Crystal record: Pt2CuSi (Fmmm)

Pt2CuSi was built from Pt2NiGe (Fmmm) by replacing Ge by Si, then replacing Ni by Cu.

How was it computed?
r2SCAN: meta-GGA DFT (VASP), gave the structure
PET-OMat-S: machine-learned potential, relaxed for itself

Computing times, on virtual CPUs of a shared Intel Xeon server
Method | k-points | One run
r2SCAN (VASP) | 9×9×9 | not given
r2SCAN (GPAW) | 9×9×9 | 3.8 min on 8 CPUs
v2-sregTM (VASP) | 9×9×9 | not given
PET-OMat-S | n/a | under 1 s on 1 CPU
One run is the wall time to compute the 8-atom cell from scratch, at fixed geometry with those k-points, plus any analysis of its bands, orbitals and charges, which differs between methods.

The density of states is a broadened average over interpolated bands, and can be 20% or more from the value at the Fermi level itself.

Where are the atoms?
The crystal is orthorhombic (Fmmm). Its primitive cell in JSON:
{"lattice_angstrom": [[0.0, 3.7661, 4.0072], [3.623, 0.0, 4.0072], [3.623, 3.7661, 0.0]], "species": ["Cu", "Cu", "Si", "Si", "Pt", "Pt", "Pt", "Pt"], "fractional": [[0.3133, 0.6867, 0.3133], [0.6867, 0.3133, 0.6867], [0.2492, 0.2492, 0.7508], [0.7508, 0.7508, 0.2492], [0.25, 0.25, 0.25], [0.75, 0.75, 0.75], [0.8059, 0.1941, 0.1941], [0.1941, 0.8059, 0.8059]]}

What does the calculation predict?
Property | r2SCAN | PET-OMat-S
Formation energy (eV/atom) | −0.430 | −0.411
Volume per atom (Å³) | 13.67 | 13.96
Bulk modulus (GPa) | n/a | 191
Density of states at E_F (states/eV per atom) | 0.26 | n/a

It has no band gap in r2SCAN.

What is known of its stability?
At 0 K, PET-OMat-S finds no imaginary vibration in a supercell of 64 atoms.